Relaxed structures: Cu2CdSiS4

The amount of Bi in Cu2CdSiS4 was varied, by putting it in place of one Cu atom in cells of 32 and 16 atoms. In each cell the atoms and the lattice relaxed.

Bi substituting for Cu in Cu2CdSiS4 (Pmn21), 12.5% Bi, relaxed in HSE06:
32
Lattice="-0.0329 -6.5749 6.4054 -0.0032 6.7048 6.5378 -7.5841 -0.0822 -6.4494" pbc="T T T"
Cu -5.631 1.231 -3.233
S -5.549 -1.132 -2.838
S -7.564 1.949 -2.04
Bi -5.409 -1.759 -0.161
Cu -1.944 -1.105 -0.14
Cd -3.895 2.315 0.171
S -5.99 -5.648 0.842
S -1.781 1.004 0.868
S -6.026 1.318 1.073
S -3.316 -2.166 1.47
Cd -0.158 -2.365 3.059
Si -3.78 4.498 3.135
Cu -1.79 1.104 3.233
Cd -7.598 -2.282 3.429
Cu -5.741 1.304 3.38
Si -3.708 -2.045 3.512
S -3.709 2.424 3.648
S -3.832 -4.137 4.035
S -5.482 -0.978 4.104
S -2.173 5.616 4.071
S -1.989 -1.007 4.267
Cd -4.057 2.385 6.241
Cu -5.713 -1.103 6.445
Si -0.109 -4.557 6.501
Cu -1.815 -0.915 6.565
Si -0.087 2.283 6.568
S -0.05 4.379 7.043
S -0.169 -2.519 7.25
S -1.847 1.294 7.316
S -3.741 -1.869 7.422
Cu -2.015 1.322 9.685
S -0.089 2.099 10.881

Bi substituting for Cu in Cu2CdSiS4 (Pmn21), 12.5% Bi, relaxed in PBEsol:
32
Lattice="0.0103 -6.4335 6.3245 -0.0227 6.5522 6.4464 -7.4994 -0.0402 -6.3775" pbc="T T T"
Cu -5.594 1.236 -3.207
S -5.521 -1.036 -2.812
S -7.489 1.93 -2.076
Bi -5.157 -1.637 -0.177
Cu -1.96 -1.087 -0.118
Cd -3.889 2.244 0.179
S -5.884 -5.497 0.856
S -1.782 0.978 0.887
S -6.005 1.249 1.068
S -3.129 -2.236 1.478
Cd -0.187 -2.308 2.996
Si -3.769 4.414 3.088
Cu -1.761 1.085 3.181
Cd -7.496 -2.171 3.327
Cu -5.691 1.299 3.319
Si -3.634 -1.985 3.496
S -3.674 2.311 3.533
S -3.774 -4.103 3.983
S -5.414 -0.887 4.059
S -2.164 5.539 4.059
S -1.928 -0.922 4.262
Cd -3.999 2.3 6.097
Cu -5.593 -1.019 6.335
Si -0.074 -4.423 6.409
Cu -1.746 -0.907 6.507
Si -0.118 2.235 6.475
S -0.035 4.349 6.91
S -0.093 -2.353 7.122
S -3.679 -1.791 7.281
S -1.869 1.233 7.262
Cu -1.995 1.287 9.57
S -0.093 2.02 10.687

Bi substituting for Cu in Cu2CdSiS4 (Pmn21), 12.5% Bi, relaxed in r2SCAN:
32
Lattice="-0.0267 -6.4943 6.388 -0.0142 6.6141 6.5111 -7.5567 -0.0671 -6.4246" pbc="T T T"
Cu -5.619 1.214 -3.229
S -5.549 -1.101 -2.846
S -7.534 1.905 -2.047
Bi -5.334 -1.694 -0.178
Cu -1.956 -1.091 -0.141
Cd -3.907 2.259 0.167
S -5.968 -5.569 0.868
S -1.781 0.985 0.891
S -6.033 1.308 1.123
S -3.255 -2.15 1.48
Cd -0.19 -2.343 3.015
Si -3.78 4.442 3.109
Cu -1.774 1.081 3.222
Cd -7.573 -2.233 3.408
Cu -5.722 1.304 3.403
Si -3.688 -2.014 3.515
S -3.69 2.358 3.608
S -3.822 -4.125 4.011
S -5.462 -0.936 4.112
S -2.181 5.565 4.078
S -1.975 -0.972 4.288
Cd -4.04 2.341 6.206
Cu -5.684 -1.064 6.415
Si -0.111 -4.491 6.485
Si -0.102 2.244 6.543
Cu -1.803 -0.918 6.556
S -0.049 4.356 6.973
S -0.161 -2.434 7.215
S -1.859 1.253 7.321
S -3.736 -1.826 7.375
Cu -2.012 1.295 9.657
S -0.102 2.04 10.833

Bi substituting for Cu in Cu2CdSiS4 (Pmn21), 25% Bi, relaxed in HSE06:
16
Lattice="-0.2731 -0.0548 6.2462 0.2576 7.0539 -0.0572 -7.612 -0.3129 0.335" pbc="T T T"
Si 0.05 2.096 0.147
S -1.636 0.909 0.86
S -0.389 4.06 0.935
S -3.701 4.794 1.007
S -5.666 1.277 1.23
Cu -2.022 1.053 3.152
Si -3.665 4.813 3.215
Cu -5.63 1.397 3.527
S -3.715 2.726 3.85
Cd -7.371 3.812 3.782
S -5.232 6.084 3.783
S -1.893 5.797 3.868
S -0.127 1.694 4.29
Bi -6.43 5.218 6.131
Cu -2.084 5.75 6.182
Cd -3.918 2.32 6.382

Bi substituting for Cu in Cu2CdSiS4 (Pmn21), 25% Bi, relaxed in PBEsol:
16
Lattice="-0.2355 -0.043 6.1772 0.2885 6.8382 -0.0425 -7.5848 -0.3379 0.2856" pbc="T T T"
Si 0.043 2.022 0.141
S -1.645 0.834 0.883
S -3.635 4.697 0.944
S -0.444 3.961 0.966
S -5.628 1.218 1.194
Cu -1.999 1.024 3.129
Si -3.577 4.645 3.152
Cu -5.614 1.364 3.45
Cd -7.205 3.683 3.694
S -5.174 5.903 3.717
S -3.659 2.526 3.765
S -1.818 5.649 3.849
S -7.678 1.218 4.504
Bi -6.41 5.095 6.061
Cu -1.98 5.563 6.112
Cd -3.85 2.253 6.28

Bi substituting for Cu in Cu2CdSiS4 (Pmn21), 25% Bi, relaxed in r2SCAN:
16
Lattice="-0.2497 -0.0607 6.2205 0.2664 6.9435 -0.0632 -7.6461 -0.3168 0.3038" pbc="T T T"
Si 0.03 2.052 0.14
S -1.65 0.857 0.879
S -0.437 4.011 0.927
S -3.685 4.74 0.962
S -5.712 1.284 1.223
Cu -2.025 1.036 3.148
Si -3.638 4.732 3.17
Cu -5.668 1.396 3.5
Cd -7.314 3.76 3.71
S -5.217 5.998 3.741
S -3.705 2.62 3.795
S -1.874 5.718 3.852
S -0.117 1.621 4.259
Bi -6.448 5.137 6.092
Cu -2.04 5.633 6.141
Cd -3.906 2.245 6.327
